Relaxed structures: WMoP2Cl2

In WMoP2Cl2, one Cl atom in 8 (next to 3 Mo) was replaced by O, Se or Te. All runs used one cell of 24 atoms, in which the atoms and the lattice relaxed.

WMoP2Cl2 (P3m1), relaxed in PBE+D3(BJ) (VASP):
{"group": "P3m1", "cell": {"a": 3.124, "c": 12.373}, "sites": [["Cl", "1a", 0, 0, 0.6147], ["Cl", "1c", "2/3", "1/3", 0.1153], ["Mo", "1a", 0, 0, 0.2503], ["P", "1a", 0, 0, 0.8845], ["P", "1c", "2/3", "1/3", 0.3831], ["W", "1c", "2/3", "1/3", 0.7522]]}

O substituting for Cl (next to 3 Mo) in WMoP2Cl2 (P3m1), 1 in 8, relaxed in PBE+D3(BJ) (VASP):
{"group": "P3m1", "cell": {"a": 6.23, "c": 12.296}, "sites": [["Cl", "1c", "2/3", "1/3", 0.3903], ["Cl", "3d", 0.1671, 0.3343, 0.3902], ["Cl", "3d", 0.5001, 0.0001, 0.8862], ["Mo", "1c", "2/3", "1/3", 0.7486], ["Mo", "3d", 0.1604, 0.3209, 0.7496], ["O", "1a", 0, 0, 0.838], ["P", "1a", 0, 0, 0.6109], ["P", "1c", "2/3", "1/3", 0.1181], ["P", "3d", 0.1659, 0.3318, 0.1177], ["P", "3d", 0.5007, 0.0014, 0.6196], ["W", "1a", 0, 0, 0.2517], ["W", "3d", 0.0003, 0.5002, 0.2508]]}

Se substituting for Cl (next to 3 Mo) in WMoP2Cl2 (P3m1), 1 in 8, relaxed in PBE+D3(BJ) (VASP):
{"group": "P3m1", "cell": {"a": 6.305, "c": 12.121}, "sites": [["Cl", "1c", "2/3", "1/3", 0.3879], ["Cl", "3d", 0.0019, 0.501, 0.8843], ["Cl", "3d", 0.1668, 0.3337, 0.3884], ["Mo", "1c", "2/3", "1/3", 0.7454], ["Mo", "3d", 0.1665, 0.3331, 0.7479], ["P", "1a", 0, 0, 0.6157], ["P", "1c", "2/3", "1/3", 0.1148], ["P", "3d", 0.1658, 0.3316, 0.1151], ["P", "3d", 0.5024, 0.0047, 0.6155], ["Se", "1a", 0, 0, 0.8918], ["W", "1a", 0, 0, 0.2485], ["W", "3d", 0.0001, 0.5001, 0.2474]]}

Te substituting for Cl (next to 3 Mo) in WMoP2Cl2 (P3m1), 1 in 8, relaxed in PBE+D3(BJ) (VASP):
{"group": "P3m1", "cell": {"a": 6.33, "c": 12.162}, "sites": [["Cl", "1c", "2/3", "1/3", 0.3885], ["Cl", "3d", 0.0033, 0.5016, 0.8805], ["Cl", "3d", 0.1669, 0.3339, 0.3889], ["Mo", "1c", "2/3", "1/3", 0.7418], ["Mo", "3d", 0.1675, 0.3351, 0.7448], ["P", "1a", 0, 0, 0.6152], ["P", "1c", "2/3", "1/3", 0.116], ["P", "3d", 0.1658, 0.3317, 0.118], ["P", "3d", 0.5025, 0.0051, 0.6131], ["Te", "1a", 0, 0, 0.9088], ["W", "1a", 0, 0, 0.2501], ["W", "3d", 0.5003, 0.0007, 0.2479]]}
